Relaxed structures: AuBi

Films of AuBi with (110) faces were cut to different thicknesses. Each has the bulk's composition, and bare surfaces. The in-plane lattice was held at the bulk's, and all atoms relaxed.

AuBi (Fm-3m), relaxed in r2SCAN:
{"group": "Fm-3m", "cell": {"a": 5.885}, "sites": [["Au", "4a", 0, 0, 0], ["Bi", "4b", 0, 0, 0.5]]}

AuBi (Fm-3m), relaxed in PBEsol:
{"group": "Fm-3m", "cell": {"a": 5.836}, "sites": [["Au", "4a", 0, 0, 0], ["Bi", "4b", 0, 0, 0.5]]}

AuBi (Fm-3m), relaxed in r2SCAN+SOC:
{"group": "Fm-3m", "cell": {"a": 5.888}, "sites": [["Au", "4a", 0, 0, 0], ["Bi", "4b", 0, 0, 0.5]]}

The (110) surface of AuBi (Fm-3m), 6.2 Å film, relaxed in r2SCAN:
6
Lattice="4.1615 0 0 0 5.8853 0 0 0 17.1246" pbc="T T F"
Au 2.081 2.943 6.575
Bi 2.081 0 6.66
Au 0 0 8.562
Bi 0 2.943 8.562
Bi 2.081 0 10.465
Au 2.081 2.943 10.549

The (110) surface of AuBi (Fm-3m), 6.2 Å film, relaxed in PBEsol:
6
Lattice="4.1265 0 0 0 5.8357 0 0 0 17.1246" pbc="T T F"
Au 2.063 2.918 6.583
Bi 2.063 0 6.667
Au 0 0 8.562
Bi 0 2.918 8.562
Bi 2.063 0 10.457
Au 2.063 2.918 10.542

The (110) surface of AuBi (Fm-3m), 6.2 Å film, relaxed in r2SCAN+SOC:
6
Lattice="4.1634 0 0 0 5.888 0 0 0 17.1246" pbc="T T F"
Au 2.082 2.944 6.571
Bi 2.082 0 6.657
Au 0 0 8.562
Bi 0 2.944 8.562
Bi 2.082 0 10.468
Au 2.082 2.944 10.553

The (110) surface of AuBi (Fm-3m), 10.3 Å film, relaxed in r2SCAN:
10
Lattice="4.1615 0 0 0 5.8853 0 0 0 21.2492" pbc="T T F"
Au 2.081 2.943 6.516
Bi 2.081 0 6.623
Au 0 0 8.486
Bi 0 2.943 8.532
Bi 2.081 0 10.625
Au 2.081 2.943 10.625
Bi 0 2.943 12.717
Au 0 0 12.763
Bi 2.081 0 14.627
Au 2.081 2.943 14.733

The (110) surface of AuBi (Fm-3m), 10.3 Å film, relaxed in PBEsol:
10
Lattice="4.1265 0 0 0 5.8357 0 0 0 21.2492" pbc="T T F"
Au 2.063 2.918 6.539
Bi 2.063 0 6.629
Au 0 0 8.498
Bi 0 2.918 8.544
Bi 2.063 0 10.625
Au 2.063 2.918 10.625
Bi 0 2.918 12.706
Au 0 0 12.752
Bi 2.063 0 14.62
Au 2.063 2.918 14.71

The (110) surface of AuBi (Fm-3m), 10.3 Å film, relaxed in r2SCAN+SOC:
10
Lattice="4.1634 0 0 0 5.888 0 0 0 21.2492" pbc="T T F"
Au 2.082 2.944 6.542
Bi 2.082 0 6.593
Au 0 0 8.488
Bi 0 2.944 8.557
Bi 2.082 0 10.625
Au 2.082 2.944 10.625
Bi 0 2.944 12.692
Au 0 0 12.761
Bi 2.082 0 14.656
Au 2.082 2.944 14.707

The (110) surface of AuBi (Fm-3m), 14.4 Å film, relaxed in r2SCAN:
14
Lattice="4.1615 0 0 0 5.8853 0 0 0 25.3737" pbc="T T F"
Au 2.081 2.943 6.523
Bi 2.081 0 6.579
Au 0 0 8.489
Bi 0 2.943 8.581
Bi 2.081 0 10.473
Au 2.081 2.943 10.619
Au 0 0 12.687
Bi 0 2.943 12.687
Au 2.081 2.943 14.754
Bi 2.081 0 14.901
Bi 0 2.943 16.793
Au 0 0 16.885
Bi 2.081 0 18.795
Au 2.081 2.943 18.851

The (110) surface of AuBi (Fm-3m), 14.4 Å film, relaxed in PBEsol:
14
Lattice="4.1265 0 0 0 5.8357 0 0 0 25.3737" pbc="T T F"
Bi 2.063 0 6.633
Au 2.063 2.918 6.573
Au 0 0 8.54
Bi 0 2.918 8.605
Bi 2.063 0 10.529
Au 2.063 2.918 10.639
Au 0 0 12.687
Bi 0 2.918 12.687
Au 2.063 2.918 14.735
Bi 2.063 0 14.845
Au 0 0 16.834
Bi 0 2.918 16.769
Bi 2.063 0 18.74
Au 2.063 2.918 18.8

The (110) surface of AuBi (Fm-3m), 14.4 Å film, relaxed in r2SCAN+SOC:
14
Lattice="4.1634 0 0 0 5.888 0 0 0 25.3737" pbc="T T F"
Au 2.082 2.944 6.541
Bi 2.082 0 6.575
Au 0 0 8.489
Bi 0 2.944 8.607
Bi 2.082 0 10.482
Au 2.082 2.944 10.635
Au 0 0 12.687
Bi 0 2.944 12.687
Au 2.082 2.944 14.739
Bi 2.082 0 14.892
Bi 0 2.944 16.766
Au 0 0 16.885
Bi 2.082 0 18.799
Au 2.082 2.944 18.833

The (110) surface of AuBi (Fm-3m), 18.6 Å film, relaxed in r2SCAN:
18
Lattice="4.1615 0 0 0 5.8853 0 0 0 29.4983" pbc="T T F"
Au 2.081 2.943 6.493
Bi 2.081 0 6.584
Au 0 0 8.482
Bi 0 2.943 8.544
Bi 2.081 0 10.5
Au 2.081 2.943 10.569
Au 0 0 12.71
Bi 0 2.943 12.65
Bi 2.081 0 14.749
Au 2.081 2.943 14.749
Au 0 0 16.788
Bi 0 2.943 16.848
Au 2.081 2.943 18.929
Bi 2.081 0 18.998
Au 0 0 21.016
Bi 0 2.943 20.955
Bi 2.081 0 22.914
Au 2.081 2.943 23.005

The (110) surface of AuBi (Fm-3m), 18.6 Å film, relaxed in PBEsol:
18
Lattice="4.1265 0 0 0 5.8357 0 0 0 29.4983" pbc="T T F"
Au 2.063 2.918 6.55
Bi 2.063 0 6.655
Au 0 0 8.548
Bi 0 2.918 8.579
Bi 2.063 0 10.565
Au 2.063 2.918 10.599
Au 0 0 12.724
Bi 0 2.918 12.668
Bi 2.063 0 14.749
Au 2.063 2.918 14.749
Au 0 0 16.774
Bi 0 2.918 16.83
Bi 2.063 0 18.934
Au 2.063 2.918 18.899
Bi 0 2.918 20.919
Au 0 0 20.951
Bi 2.063 0 22.843
Au 2.063 2.918 22.948

The (110) surface of AuBi (Fm-3m), 18.6 Å film, relaxed in r2SCAN+SOC:
18
Lattice="4.1634 0 0 0 5.888 0 0 0 29.4983" pbc="T T F"
Au 2.082 2.944 6.521
Bi 2.082 0 6.555
Au 0 0 8.466
Bi 0 2.944 8.583
Bi 2.082 0 10.491
Au 2.082 2.944 10.605
Au 0 0 12.695
Bi 0 2.944 12.674
Bi 2.082 0 14.749
Au 2.082 2.944 14.749
Au 0 0 16.803
Bi 0 2.944 16.824
Au 2.082 2.944 18.894
Bi 2.082 0 19.008
Bi 0 2.944 20.915
Au 0 0 21.032
Bi 2.082 0 22.943
Au 2.082 2.944 22.977
